Y6AlSn (P4/mmm)

This crystal was derived from Sc6AlSn (P4/mmm) by replacing Sc by Y.

The geometry is from r2SCAN (our DFT code, 500 eV cutoff) under symmetry constraints. Values from PBEsol (our DFT code) follow a separate relaxation.

Computing times, on virtual CPUs of a shared AMD EPYC server
Method | k-points | One run
r2SCAN (our DFT code) | 9×9×5 | 65 s on 1 CPU
PBEsol (our DFT code) | 9×9×5 | 33 s on 1 CPU
SCAN (VASP) | 9×9×5 | not given
HSE06 (our DFT code) | 7×7×4 | 56 s on 6 CPUs
One run is the wall time to compute the 8-atom cell from scratch, at fixed geometry with those k-points, plus any analysis of its bands, orbitals and charges, which differs between methods.

The resistivity is only the part that phonons cause in a perfect, ordered crystal, by the Boltzmann equation with harmonic phonons and no thermal expansion. In tests, half of 74 compounds measured 1.1 to 2 times r2SCAN's value, or 1.2 to 2.1 times PBEsol's, in part from their defects. A quarter measured more, carbides often several times as much, and a few about a third less than was computed. With a mean free path under about 3 nm a real metal's resistivity begins to saturate. That is left out, and may be why PBEsol puts titanium's and vanadium's about 25% high. Vanadium's is 60% high in r2SCAN, which makes its coupling too strong. The mean over directions is the inverse of the mean conductivity, and is near a polycrystal's value.

{"space_group": "P4/mmm (No. 123)", "abc_angstrom": [4.805, 4.805, 9.62], "angles": [90, 90, 90], "sites": [["Al", "1c", 0.5, 0.5, 0], ["Y", "1a", 0, 0, 0], ["Y", "1b", 0, 0, 0.5], ["Y", "4i", 0, 0.5, 0.246], ["Sn", "1d", 0.5, 0.5, 0.5]]}

Property | r2SCAN | PBEsol
Formation energy (eV/atom) | −0.330 | −0.344
Volume per atom (Å³) | 27.77 | 26.50
Resistivity from phonons at 300 K (mean over directions), in μΩ cm | 107.1 | 60.3
Bulk modulus (GPa) | n/a | 55

It has no band gap in r2SCAN, and the states at the Fermi level are mainly Y d. It has none in HSE06 either.

At 0 K, r2SCAN finds no imaginary vibration in a supercell of 144 atoms.